Relaxed structures: WZrSb2Cl2

The amount of Se in WZrSb2Cl2 was varied, by putting it in place of one Cl atom in cells of 24 and 12 atoms. In each cell the atoms and the lattice relaxed.

WZrSb2Cl2 (P-6m2), relaxed in rev-vdW-DF2 (Quantum ESPRESSO):
{"group": "P-6m2", "cell": {"a": 3.304, "c": 14.521}, "sites": [["Cl", "2h", "1/3", "2/3", 0.3794], ["Sb", "2i", "2/3", "1/3", 0.1433], ["W", "1c", "1/3", "2/3", 0], ["Zr", "1f", "2/3", "1/3", 0.5]]}

WZrSb2Cl2 (P-6m2), relaxed in r2SCAN+rVV10 (VASP):
{"group": "P-6m2", "cell": {"a": 3.303, "c": 14.536}, "sites": [["Cl", "2h", "1/3", "2/3", 0.3797], ["Sb", "2i", "2/3", "1/3", 0.1418], ["W", "1c", "1/3", "2/3", 0], ["Zr", "1f", "2/3", "1/3", 0.5]]}

WZrSb2Cl2 (P-6m2), relaxed in LDA (SIESTA):
{"group": "P-6m2", "cell": {"a": 3.259, "c": 14.115}, "sites": [["Cl", "2h", "1/3", "2/3", 0.3778], ["Sb", "2i", "2/3", "1/3", 0.1475], ["W", "1c", "1/3", "2/3", 0], ["Zr", "1f", "2/3", "1/3", 0.5]]}

Se substituting for Cl in WZrSb2Cl2 (P-6m2), 12.5% Se, relaxed in rev-vdW-DF2 (Quantum ESPRESSO) (doubtful: the cells may differ in a second way, such as a distortion that only some of them made, so their differences needn't come from the stated change):
{"group": "P3m1", "cell": {"a": 6.7, "c": 14.46}, "sites": [["Cl", "1a", 0, 0, 0.3804], ["Cl", "3d", 0.0002, 0.5001, 0.6193], ["Cl", "3d", 0.5006, 0.0011, 0.3807], ["Sb", "1c", "2/3", "1/3", 0.1288], ["Sb", "1c", "2/3", "1/3", 0.8703], ["Sb", "3d", 0.1608, 0.3216, 0.1471], ["Sb", "3d", 0.1617, 0.3234, 0.8506], ["Se", "1a", 0, 0, 0.6267], ["W", "1a", 0, 0, 0.998], ["W", "3d", 0.0643, 0.5321, 0.9996], ["Zr", "1c", "2/3", "1/3", 0.5004], ["Zr", "3d", 0.1652, 0.3303, 0.5013]]}

Se substituting for Cl in WZrSb2Cl2 (P-6m2), 12.5% Se, relaxed in r2SCAN+rVV10 (VASP) (doubtful: the cells may differ in a second way, such as a distortion that only some of them made, so their differences needn't come from the stated change):
{"group": "P3m1", "cell": {"a": 6.705, "c": 14.453}, "sites": [["Cl", "1a", 0, 0, 0.3807], ["Cl", "3d", 0.0003, 0.5002, 0.6188], ["Cl", "3d", 0.5005, 0.0011, 0.381], ["Sb", "1c", "2/3", "1/3", 0.1292], ["Sb", "1c", "2/3", "1/3", 0.8703], ["Sb", "3d", 0.16, 0.32, 0.1457], ["Sb", "3d", 0.161, 0.3219, 0.8522], ["Se", "1a", 0, 0, 0.6257], ["W", "1a", 0, 0, 0.9981], ["W", "3d", 0.0654, 0.5327, 0.9997], ["Zr", "1c", "2/3", "1/3", 0.5003], ["Zr", "3d", 0.1652, 0.3304, 0.5012]]}

Se substituting for Cl in WZrSb2Cl2 (P-6m2), 12.5% Se, relaxed in LDA (SIESTA) (doubtful: the cells may differ in a second way, such as a distortion that only some of them made, so their differences needn't come from the stated change):
{"group": "P3m1", "cell": {"a": 6.61, "c": 14.075}, "sites": [["Cl", "1a", 0, 0, 0.3794], ["Cl", "3d", 0.0003, 0.5001, 0.6205], ["Cl", "3d", 0.5006, 0.0011, 0.379], ["Sb", "1c", "2/3", "1/3", 0.1319], ["Sb", "1c", "2/3", "1/3", 0.8676], ["Sb", "3d", 0.1607, 0.3214, 0.151], ["Sb", "3d", 0.1622, 0.3244, 0.8464], ["Se", "1a", 0, 0, 0.6303], ["W", "1a", 0, 0, 0.9974], ["W", "3d", 0.0628, 0.5314, 0.9998], ["Zr", "1c", "2/3", "1/3", 0.5002], ["Zr", "3d", 0.1659, 0.3317, 0.501]]}

Se substituting for Cl in WZrSb2Cl2 (P-6m2), 25% Se, relaxed in rev-vdW-DF2 (Quantum ESPRESSO):
12
Lattice="3.3571 0 0 -1.6786 2.9074 0 0 0 28.5634" pbc="T T T"
W 0 1.938 0.02
Sb 1.679 0.969 2.07
Cl 0 1.938 5.479
Zr 1.679 0.969 7.25
Se 0 1.938 8.996
Sb 1.679 0.969 12.142
W 0 1.938 14.194
Sb 1.679 0.969 16.241
Cl 0 1.938 19.663
Zr 1.679 0.969 21.39
Cl 0 1.938 23.118
Sb 1.679 0.969 26.537

Se substituting for Cl in WZrSb2Cl2 (P-6m2), 25% Se, relaxed in LDA (SIESTA):
12
Lattice="3.3108 0 0 -1.6554 2.8672 0 0 0 27.7895" pbc="T T T"
W 0 1.911 0.02
Sb 1.655 0.956 2.072
Cl 0 1.911 5.275
Zr 1.655 0.956 7.015
Se 0 1.911 8.778
Sb 1.655 0.956 11.765
W 0 1.911 13.819
Sb 1.655 0.956 15.867
Cl 0 1.911 19.122
Zr 1.655 0.956 20.824
Cl 0 1.911 22.525
Sb 1.655 0.956 25.759
